Relaxed structures: K2AgCuTe2

In K2AgCuTe2, one K atom in 8 was replaced by Sr, Ba or Ra. All runs used one cell of 24 atoms, in which the atoms and the lattice relaxed.

K2AgCuTe2 (P-6m2), relaxed in r2SCAN+rVV10:
{"group": "P-6m2", "cell": {"a": 4.618, "c": 9.596}, "sites": [["Ag", "1a", 0, 0, 0], ["Cu", "1d", "1/3", "2/3", 0.5], ["K", "2i", "2/3", "1/3", 0.2513], ["Te", "1b", 0, 0, 0.5], ["Te", "1c", "1/3", "2/3", 0]]}

Sr substituting for K in K2AgCuTe2 (P-6m2), 1 in 8, relaxed in r2SCAN:
{"group": "P3m1", "cell": {"a": 9.341, "c": 9.555}, "sites": [["Ag", "1c", "2/3", "1/3", 0.0128], ["Ag", "3d", 0.1675, 0.335, 0.009], ["Cu", "1b", "1/3", "2/3", 0.4919], ["Cu", "3d", 0.3326, 0.1663, 0.4884], ["K", "1a", 0, 0, 0.7494], ["K", "3d", 0.0026, 0.5013, 0.253], ["K", "3d", 0.5014, 0.0027, 0.7469], ["Sr", "1a", 0, 0, 0.2546], ["Te", "1b", "1/3", "2/3", 0.9894], ["Te", "1c", "2/3", "1/3", 0.4979], ["Te", "3d", 0.1649, 0.3298, 0.4924], ["Te", "3d", 0.3309, 0.1655, 0.0117]]}

Sr substituting for K in K2AgCuTe2 (P-6m2), 1 in 8, relaxed in PBEsol:
{"group": "P3m1", "cell": {"a": 9.207, "c": 9.523}, "sites": [["Ag", "1c", "2/3", "1/3", 0.0134], ["Ag", "3d", 0.1674, 0.3348, 0.0107], ["Cu", "1b", "1/3", "2/3", 0.4909], ["Cu", "3d", 0.333, 0.1665, 0.4868], ["K", "1a", 0, 0, 0.7496], ["K", "3d", 0.0025, 0.5012, 0.2533], ["K", "3d", 0.5015, 0.0029, 0.747], ["Sr", "1a", 0, 0, 0.2545], ["Te", "1b", "1/3", "2/3", 0.9882], ["Te", "1c", "2/3", "1/3", 0.4972], ["Te", "3d", 0.1651, 0.3302, 0.492], ["Te", "3d", 0.3314, 0.1657, 0.0123]]}

Sr substituting for K in K2AgCuTe2 (P-6m2), 1 in 8, relaxed in r2SCAN+rVV10:
{"group": "P3m1", "cell": {"a": 9.302, "c": 9.351}, "sites": [["Ag", "1c", "2/3", "1/3", 0.0122], ["Ag", "3d", 0.1675, 0.335, 0.0091], ["Cu", "1b", "1/3", "2/3", 0.4925], ["Cu", "3d", 0.333, 0.1665, 0.4888], ["K", "1a", 0, 0, 0.7495], ["K", "3d", 0.0026, 0.5013, 0.2528], ["K", "3d", 0.5015, 0.003, 0.7473], ["Sr", "1a", 0, 0, 0.2543], ["Te", "1b", "1/3", "2/3", 0.9893], ["Te", "1c", "2/3", "1/3", 0.4977], ["Te", "3d", 0.1652, 0.3303, 0.4933], ["Te", "3d", 0.3312, 0.1656, 0.0103]]}

Ba substituting for K in K2AgCuTe2 (P-6m2), 1 in 8, relaxed in r2SCAN:
{"group": "P3m1", "cell": {"a": 9.341, "c": 9.721}, "sites": [["Ag", "1c", "2/3", "1/3", 0.0085], ["Ag", "3d", 0.1674, 0.3347, 0.0036], ["Ba", "1a", 0, 0, 0.2545], ["Cu", "1b", "1/3", "2/3", 0.4952], ["Cu", "3d", 0.3346, 0.1673, 0.4929], ["K", "1a", 0, 0, 0.7485], ["K", "3d", 0.0011, 0.5006, 0.2526], ["K", "3d", 0.5008, 0.0016, 0.7482], ["Te", "1b", "1/3", "2/3", 0.994], ["Te", "1c", "2/3", "1/3", 0.4993], ["Te", "3d", 0.1667, 0.3334, 0.4979], ["Te", "3d", 0.3327, 0.1664, 0.0047]]}

Ba substituting for K in K2AgCuTe2 (P-6m2), 1 in 8, relaxed in PBEsol:
{"group": "P3m1", "cell": {"a": 9.212, "c": 9.657}, "sites": [["Ag", "1c", "2/3", "1/3", 0.008], ["Ag", "3d", 0.1672, 0.3344, 0.0045], ["Ba", "1a", 0, 0, 0.2543], ["Cu", "1b", "1/3", "2/3", 0.4943], ["Cu", "3d", 0.334, 0.167, 0.4919], ["K", "1a", 0, 0, 0.7484], ["K", "3d", 0.001, 0.5005, 0.2529], ["K", "3d", 0.5007, 0.0014, 0.7478], ["Te", "1b", "1/3", "2/3", 0.9943], ["Te", "1c", "2/3", "1/3", 0.4993], ["Te", "3d", 0.1666, 0.3333, 0.4969], ["Te", "3d", 0.333, 0.1665, 0.0063]]}

Ba substituting for K in K2AgCuTe2 (P-6m2), 1 in 8, relaxed in r2SCAN+rVV10:
{"group": "P3m1", "cell": {"a": 9.301, "c": 9.526}, "sites": [["Ag", "1c", "2/3", "1/3", 0.0057], ["Ag", "3d", 0.1673, 0.3346, 0.0029], ["Ba", "1a", 0, 0, 0.2542], ["Cu", "1b", "1/3", "2/3", 0.4953], ["Cu", "3d", 0.3343, 0.1671, 0.4936], ["K", "1a", 0, 0, 0.7482], ["K", "3d", 0.0004, 0.5002, 0.2527], ["K", "3d", 0.5004, 0.0009, 0.7481], ["Te", "1b", "1/3", "2/3", 0.9964], ["Te", "1c", "2/3", "1/3", 0.5002], ["Te", "3d", 0.1669, 0.3338, 0.4987], ["Te", "3d", 0.3329, 0.1664, 0.0039]]}

Ra substituting for K in K2AgCuTe2 (P-6m2), 1 in 8, relaxed in r2SCAN:
{"group": "P3m1", "cell": {"a": 9.351, "c": 9.804}, "sites": [["Ag", "1c", "2/3", "1/3", 0.0053], ["Ag", "3d", 0.1674, 0.3349, 0.0011], ["Cu", "1b", "1/3", "2/3", 0.4984], ["Cu", "3d", 0.3357, 0.1678, 0.4956], ["K", "1a", 0, 0, 0.748], ["K", "3d", 0.0008, 0.5004, 0.2526], ["K", "3d", 0.5006, 0.0013, 0.7484], ["Ra", "1a", 0, 0, 0.2544], ["Te", "1b", "1/3", "2/3", 0.9965], ["Te", "1c", "2/3", "1/3", 0.4998], ["Te", "3d", 0.1676, 0.3351, 0.5011], ["Te", "3d", 0.3336, 0.1668, 0.0004]]}

Ra substituting for K in K2AgCuTe2 (P-6m2), 1 in 8, relaxed in PBEsol:
{"group": "P3m1", "cell": {"a": 9.226, "c": 9.739}, "sites": [["Ag", "1c", "2/3", "1/3", 0.0022], ["Ag", "3d", 0.1673, 0.3345, 0.0011], ["Cu", "1b", "1/3", "2/3", 0.4986], ["Cu", "3d", 0.3343, 0.1672, 0.4967], ["K", "1a", 0, 0, 0.748], ["K", "3d", 0.0003, 0.5001, 0.2523], ["K", "3d", 0.5002, 0.0005, 0.748], ["Ra", "1a", 0, 0, 0.2533], ["Te", "1b", "1/3", "2/3", 0.9984], ["Te", "1c", "2/3", "1/3", 0.5005], ["Te", "3d", 0.1673, 0.3345, 0.5006], ["Te", "3d", 0.3334, 0.1667, 0.0008]]}

Ra substituting for K in K2AgCuTe2 (P-6m2), 1 in 8, relaxed in r2SCAN+rVV10:
{"group": "P3m1", "cell": {"a": 9.31, "c": 9.615}, "sites": [["Ag", "1c", "2/3", "1/3", 0.0035], ["Ag", "3d", 0.1674, 0.3348, 0.0011], ["Cu", "1b", "1/3", "2/3", 0.4989], ["Cu", "3d", 0.3352, 0.1676, 0.4959], ["K", "1a", 0, 0, 0.7479], ["K", "3d", 0.0004, 0.5002, 0.2526], ["K", "3d", 0.5005, 0.0011, 0.7482], ["Ra", "1a", 0, 0, 0.2544], ["Te", "1b", "1/3", "2/3", 0.9971], ["Te", "1c", "2/3", "1/3", 0.5], ["Te", "3d", 0.1678, 0.3356, 0.502], ["Te", "3d", 0.3339, 0.1669, 0.9997]]}
